Monoclinic YScSi2O7 from first principles

This crystal was derived from YScSi2O7 (C2; itself made from Sc2Si2O7 by substitution) by rearranging the Sc and Y atoms into a pattern of space group C2.

The geometry is from PBE (VASP, 520 eV cutoff) under symmetry constraints. Values from the machine-learned potential MACE-MPA-0 follow a separate relaxation.

Computing times, on virtual CPUs of a shared server
Method | k-points | One run
PBE (VASP) | 4×3×3 | 4.3 min on 2 CPUs
MACE-MPA-0 | n/a | under 1 s on 1 CPU
One run is the wall time to compute the 22-atom cell from scratch, at fixed geometry with those k-points, plus any analysis of its bands, orbitals and charges, which differs between methods.

data_YScSi2O7
_symmetry_space_group_name_H-M 'C2/m'
_symmetry_Int_Tables_number 12
_cell_length_a 10.443
_cell_length_b 8.765
_cell_length_c 6.756
_cell_angle_alpha 90
_cell_angle_beta 117.23
_cell_angle_gamma 90
loop_
_atom_site_label
_atom_site_fract_x
_atom_site_fract_y
_atom_site_fract_z
O1 0.1098 0.3461 0.3931
O2 0.3904 0.3452 0.1468
O3 0.2298 0 0.227
O4 0.14 0 0.5223
O5 0.641 0 0.0309
Si1 0.7972 0 0.0318
Si2 0.2909 0 0.4994
Sc1 0 0.1883 0.5
Y1 0 0.3012 0

Y has 6 O at 2.23 to 2.40 Å; Sc has 6 O at 2.12 to 2.16 Å; Si has 4 O at 1.63 to 1.65 Å.

Property | PBE | MACE-MPA-0
Band gap (eV) | 4.52 | n/a
Formation energy (eV/atom) | −3.214 | −3.364
Volume per atom (Å³) | 12.50 | 12.56
Bulk modulus (GPa) | n/a | 140
Harmonic-mean electron mass (m_e) | 2.215 | n/a

In PBE the gap is direct in this ordered cell; the valence edge is mainly O p; the conduction edge is mainly Sc d.

At 0 K, MACE-MPA-0 finds no imaginary vibration at the zone centre.